Relaxed structures: ZrPdAuIn

Biaxial strain was applied to ZrPdAuIn in the (111) plane. Positive strain is tensile. The atoms and the rest of the lattice relaxed, so that the only stress is the imposed one.

ZrPdAuIn (F-43m), relaxed in PBEsol (GPAW):
{"group": "F-43m", "cell": {"a": 6.622}, "sites": [["Au", "4c", 0.25, 0.25, 0.25], ["In", "4b", 0, 0, 0.5], ["Pd", "4d", 0.25, 0.25, 0.75], ["Zr", "4a", 0, 0, 0]]}

ZrPdAuIn (F-43m), relaxed in rev-vdW-DF2 (Quantum ESPRESSO):
{"group": "F-43m", "cell": {"a": 6.672}, "sites": [["Au", "4d", 0.25, 0.25, 0.75], ["In", "4b", 0, 0, 0.5], ["Pd", "4c", 0.25, 0.25, 0.25], ["Zr", "4a", 0, 0, 0]]}

ZrPdAuIn (F-43m), relaxed in r2SCAN-L (VASP):
{"group": "F-43m", "cell": {"a": 6.711}, "sites": [["Au", "4c", 0.25, 0.25, 0.25], ["In", "4b", 0, 0, 0.5], ["Pd", "4d", 0.25, 0.25, 0.75], ["Zr", "4a", 0, 0, 0]]}

ZrPdAuIn (F-43m), -2% biaxial strain in the (111) plane, relaxed in r2SCAN (VASP):
{"group": "R3m", "cell": {"a": 4.627, "c": 11.794}, "sites": [["Au", "3a", 0, 0, 0.2486], ["In", "3a", 0, 0, 0.4996], ["Pd", "3a", 0, 0, 0.7507], ["Zr", "3a", 0, 0, 0.0011]]}

ZrPdAuIn (F-43m), -2% biaxial strain in the (111) plane, relaxed in PBEsol (GPAW):
{"group": "R3m", "cell": {"a": 4.589, "c": 11.694}, "sites": [["Au", "3a", 0, 0, 0.2485], ["In", "3a", 0, 0, 0.4995], ["Pd", "3a", 0, 0, 0.7508], ["Zr", "3a", 0, 0, 0.0012]]}

ZrPdAuIn (F-43m), -2% biaxial strain in the (111) plane, relaxed in r2SCAN-L (VASP):
{"group": "R3m", "cell": {"a": 4.65, "c": 11.842}, "sites": [["Au", "3a", 0, 0, 0.2487], ["In", "3a", 0, 0, 0.4995], ["Pd", "3a", 0, 0, 0.7507], ["Zr", "3a", 0, 0, 0.0011]]}

ZrPdAuIn (F-43m), -1% biaxial strain in the (111) plane, relaxed in r2SCAN (VASP):
{"group": "R3m", "cell": {"a": 4.675, "c": 11.672}, "sites": [["Au", "3a", 0, 0, 0.2494], ["In", "3a", 0, 0, 0.4998], ["Pd", "3a", 0, 0, 0.7503], ["Zr", "3a", 0, 0, 0.0006]]}

ZrPdAuIn (F-43m), -1% biaxial strain in the (111) plane, relaxed in PBEsol (GPAW):
{"group": "R3m", "cell": {"a": 4.636, "c": 11.573}, "sites": [["Au", "3a", 0, 0, 0.2493], ["In", "3a", 0, 0, 0.4998], ["Pd", "3a", 0, 0, 0.7503], ["Zr", "3a", 0, 0, 0.0006]]}

ZrPdAuIn (F-43m), -1% biaxial strain in the (111) plane, relaxed in r2SCAN-L (VASP):
{"group": "R3m", "cell": {"a": 4.698, "c": 11.724}, "sites": [["Au", "3a", 0, 0, 0.2494], ["In", "3a", 0, 0, 0.4998], ["Pd", "3a", 0, 0, 0.7502], ["Zr", "3a", 0, 0, 0.0006]]}

ZrPdAuIn (F-43m), +1% biaxial strain in the (111) plane, relaxed in r2SCAN (VASP):
{"group": "R3m", "cell": {"a": 4.769, "c": 11.471}, "sites": [["Au", "3a", 0, 0, 0.2505], ["In", "3a", 0, 0, 0.5002], ["Pd", "3a", 0, 0, 0.7498], ["Zr", "3a", 0, 0, 0.9995]]}

ZrPdAuIn (F-43m), +1% biaxial strain in the (111) plane, relaxed in PBEsol (GPAW):
{"group": "R3m", "cell": {"a": 4.729, "c": 11.377}, "sites": [["Au", "3a", 0, 0, 0.2506], ["In", "3a", 0, 0, 0.5002], ["Pd", "3a", 0, 0, 0.7497], ["Zr", "3a", 0, 0, 0.9994]]}

ZrPdAuIn (F-43m), +1% biaxial strain in the (111) plane, relaxed in r2SCAN-L (VASP):
{"group": "R3m", "cell": {"a": 4.792, "c": 11.528}, "sites": [["Au", "3a", 0, 0, 0.2505], ["In", "3a", 0, 0, 0.5002], ["Pd", "3a", 0, 0, 0.7498], ["Zr", "3a", 0, 0, 0.9994]]}

ZrPdAuIn (F-43m), +2% biaxial strain in the (111) plane, relaxed in r2SCAN (VASP):
{"group": "R3m", "cell": {"a": 4.816, "c": 11.384}, "sites": [["Au", "3a", 0, 0, 0.2511], ["In", "3a", 0, 0, 0.5004], ["Pd", "3a", 0, 0, 0.7495], ["Zr", "3a", 0, 0, 0.9989]]}

ZrPdAuIn (F-43m), +2% biaxial strain in the (111) plane, relaxed in PBEsol (GPAW):
{"group": "R3m", "cell": {"a": 4.776, "c": 11.293}, "sites": [["Au", "3a", 0, 0, 0.2511], ["In", "3a", 0, 0, 0.5005], ["Pd", "3a", 0, 0, 0.7495], ["Zr", "3a", 0, 0, 0.9989]]}

ZrPdAuIn (F-43m), +2% biaxial strain in the (111) plane, relaxed in rev-vdW-DF2 (Quantum ESPRESSO):
{"group": "R3m", "cell": {"a": 4.812, "c": 11.374}, "sites": [["Au", "3a", 0, 0, 0.2513], ["In", "3a", 0, 0, 0.5005], ["Pd", "3a", 0, 0, 0.7493], ["Zr", "3a", 0, 0, 0.9989]]}

ZrPdAuIn (F-43m), +2% biaxial strain in the (111) plane, relaxed in r2SCAN-L (VASP):
{"group": "R3m", "cell": {"a": 4.84, "c": 11.441}, "sites": [["Au", "3a", 0, 0, 0.2511], ["In", "3a", 0, 0, 0.5005], ["Pd", "3a", 0, 0, 0.7496], ["Zr", "3a", 0, 0, 0.9989]]}

ZrPdAuIn (F-43m), +2% biaxial strain in the (111) plane, other dimensions held, relaxed in r2SCAN (VASP):
{"group": "R3m", "cell": {"a": 4.816, "c": 11.566}, "sites": [["Au", "3a", 0, 0, 0.2506], ["In", "3a", 0, 0, 0.5002], ["Pd", "3a", 0, 0, 0.7498], ["Zr", "3a", 0, 0, 0.9994]]}

ZrPdAuIn (F-43m), +2% biaxial strain in the (111) plane, other dimensions held, relaxed in PBEsol (GPAW):
{"group": "R3m", "cell": {"a": 4.776, "c": 11.47}, "sites": [["Au", "3a", 0, 0, 0.2507], ["In", "3a", 0, 0, 0.5003], ["Pd", "3a", 0, 0, 0.7497], ["Zr", "3a", 0, 0, 0.9993]]}

ZrPdAuIn (F-43m), +2% biaxial strain in the (111) plane, other dimensions held, relaxed in r2SCAN-L (VASP):
{"group": "R3m", "cell": {"a": 4.84, "c": 11.623}, "sites": [["Au", "3a", 0, 0, 0.2506], ["In", "3a", 0, 0, 0.5002], ["Pd", "3a", 0, 0, 0.7498], ["Zr", "3a", 0, 0, 0.9994]]}
